Relaxed structures: WPO5

In WPO5, one O atom in 20 (site 3 of 3) was replaced by N or Se. All runs used one cell of 28 atoms, in which the atoms and the lattice relaxed.

N substituting for O (site 3 of 3) in WPO5 (C2/c), 1 in 20, relaxed in r2SCAN:
28
Lattice="4.6473 5.3731 0.0262 2.8264 -2.7344 -6.4419 -3.0577 2.4111 -6.4737" pbc="T T T"
W -0.156 -0.205 -12.865
O 3.521 4.766 -11.271
O 2.04 2.569 -10.571
W 3.312 3.791 -9.655
O 2.431 -0.359 -9.061
O 1.802 4.897 -9.069
O 4.6 5.045 -8.788
O 3.119 2.828 -8.078
P 1.269 -0.375 -8.041
P 0.649 4.935 -8.03
O 5.984 3.716 -7.172
O 1.351 0.858 -7.143
O 0.774 3.654 -7.147
W 2.189 2.523 -6.452
N 3.654 -1.121 -5.758
O -1.598 1.258 -5.776
O 3.653 1.437 -5.723
O 3.074 4.14 -5.712
P 3.772 0.171 -4.844
O 1.279 2.23 -4.803
P 3.138 5.391 -4.85
O -0.184 0.015 -4.118
O 2.622 0.17 -3.81
O 1.986 5.405 -3.82
W 1.098 1.255 -3.233
O 2.379 2.461 -2.309
O 0.906 0.236 -1.654
O 3.777 3.746 -0.695

N substituting for O (site 3 of 3) in WPO5 (C2/c), 1 in 20, relaxed in PBEsol:
28
Lattice="4.6541 5.3688 0.0172 2.8606 -2.7472 -6.4618 -3.0652 2.4226 -6.4809" pbc="T T T"
W -0.136 -0.221 -12.9
N 0.62 1.263 -12.223
O 3.55 4.736 -11.302
O 2.05 2.583 -10.566
W 3.336 3.798 -9.687
O 2.48 -0.355 -9.1
O 1.836 4.923 -9.095
O 4.638 5.028 -8.825
P 1.316 -0.377 -8.078
O 3.136 2.847 -8.084
P 0.672 4.941 -8.06
O 1.384 0.889 -7.203
O 0.794 3.672 -7.154
O 6.03 3.721 -7.19
W 2.212 2.52 -6.468
O -1.619 1.239 -5.801
O 3.674 1.414 -5.751
O 3.08 4.104 -5.687
P 3.785 0.155 -4.849
O 1.3 2.209 -4.836
P 3.125 5.387 -4.849
O -0.188 0.031 -4.118
O 2.622 0.146 -3.819
O 1.972 5.395 -3.816
W 1.11 1.248 -3.24
O 2.403 2.443 -2.344
O 0.906 0.263 -1.656
O 3.775 3.767 -0.734

N substituting for O (site 3 of 3) in WPO5 (C2/c), 1 in 20, relaxed in HSE06:
28
Lattice="4.6694 5.3699 0.0346 2.8726 -2.7712 -6.4424 -3.0749 2.4017 -6.4421" pbc="T T T"
W -0.124 -0.244 -12.823
N 0.612 1.221 -12.151
O 3.535 4.694 -11.281
O 2.005 2.564 -10.507
W 3.361 3.728 -9.618
O 2.539 -0.362 -8.998
O 1.887 4.875 -9.033
O 0.05 -0.417 -8.868
O 3.179 2.804 -8.067
P 1.329 -0.392 -8.039
P 0.711 4.932 -8.03
O 6.099 3.693 -7.159
O 1.326 0.834 -7.148
O 0.874 3.665 -7.117
W 2.215 2.503 -6.434
O -1.657 1.237 -5.748
O 3.608 1.372 -5.719
O 3.145 4.116 -5.658
P 3.761 0.132 -4.803
O 1.275 2.199 -4.769
P 3.129 5.366 -4.811
O -0.257 0.062 -4.029
O 2.585 0.127 -3.816
O 1.925 5.368 -3.842
W 1.1 1.268 -3.22
O 2.467 2.409 -2.334
O 0.941 0.246 -1.62
O 3.814 3.763 -0.75

Se substituting for O (site 3 of 3) in WPO5 (C2/c), 1 in 20, relaxed in r2SCAN:
28
Lattice="4.6287 5.4762 0.0836 2.9549 -2.9762 -6.5546 -3.0384 2.3834 -6.4134" pbc="T T T"
Se 1.523 0.795 -12.139
O 3.55 4.555 -11.319
O 1.826 2.735 -10.021
W 3.43 3.818 -9.593
O 2.787 -0.473 -9.098
O 0.292 -0.506 -9.028
O 2.082 5.11 -8.932
P 1.555 -0.437 -8.166
P 0.779 4.922 -8.109
O 3.371 2.912 -7.912
O 1.542 0.86 -7.367
O 1.605 -1.66 -7.229
O 1.017 3.719 -7.164
W 2.325 2.453 -6.432
O 2.713 6.293 -5.877
O 3.683 1.309 -5.613
O 3.073 3.923 -5.322
O 1.226 2.065 -4.938
P 3.774 0.092 -4.655
P 2.924 5.309 -4.721
O 2.413 -0.131 -3.972
O 4.21 5.611 -3.961
O 1.748 5.418 -3.725
W 1.072 1.168 -3.283
O 2.632 2.212 -2.609
O 0.84 0.174 -1.729
O 3.485 3.809 -0.926
W 4.51 5.349 -0.017

Se substituting for O (site 3 of 3) in WPO5 (C2/c), 1 in 20, relaxed in PBEsol:
28
Lattice="4.631 5.4845 0.0774 2.9547 -2.972 -6.5492 -3.0531 2.4056 -6.4264" pbc="T T T"
Se 1.514 0.812 -12.156
O 3.55 4.589 -11.325
O 1.829 2.77 -10.054
W 3.421 3.844 -9.601
O 2.775 -0.468 -9.11
O 0.27 -0.497 -9.013
O 2.07 5.134 -8.936
P 1.549 -0.431 -8.16
P 0.763 4.939 -8.109
O 3.346 2.933 -7.931
O 1.542 0.879 -7.368
O 1.6 -1.653 -7.208
O 0.991 3.725 -7.163
W 2.313 2.47 -6.437
O 2.717 6.337 -5.901
O 3.685 1.331 -5.633
O 3.06 3.949 -5.354
O 1.233 2.081 -4.936
P 3.777 0.103 -4.674
P 2.922 5.342 -4.744
O 2.415 -0.119 -3.972
O 4.224 5.625 -3.988
O 1.748 5.449 -3.736
W 1.071 1.172 -3.287
O 2.617 2.216 -2.594
O 0.821 0.18 -1.729
O 3.488 3.812 -0.905
W 4.509 5.355 -0.024

Se substituting for O (site 3 of 3) in WPO5 (C2/c), 1 in 20, relaxed in HSE06:
28
Lattice="4.606 5.4676 0.0905 2.9418 -2.9809 -6.5601 -3.0501 2.3943 -6.4333" pbc="T T T"
Se 1.471 0.841 -12.213
O 3.532 4.549 -11.317
O 1.809 2.749 -10.063
W 3.401 3.803 -9.602
O 2.765 -0.484 -9.106
O 0.288 -0.542 -9.04
O 2.041 5.1 -8.958
P 1.54 -0.454 -8.162
P 0.752 4.905 -8.124
O 3.323 2.928 -7.935
O 1.518 0.829 -7.36
O 1.583 -1.684 -7.236
O 0.977 3.673 -7.214
W 2.293 2.457 -6.44
O 2.698 6.324 -5.876
O 3.646 1.33 -5.598
O 3.055 3.951 -5.351
O 1.22 2.054 -4.931
P 3.752 0.105 -4.663
P 2.898 5.322 -4.738
O 4.175 5.636 -3.961
O 2.41 -0.113 -3.942
O 1.728 5.419 -3.734
W 1.057 1.175 -3.289
O 2.609 2.209 -2.605
O 0.805 0.179 -1.747
O 3.49 3.759 -0.885
W 4.489 5.341 -0.01
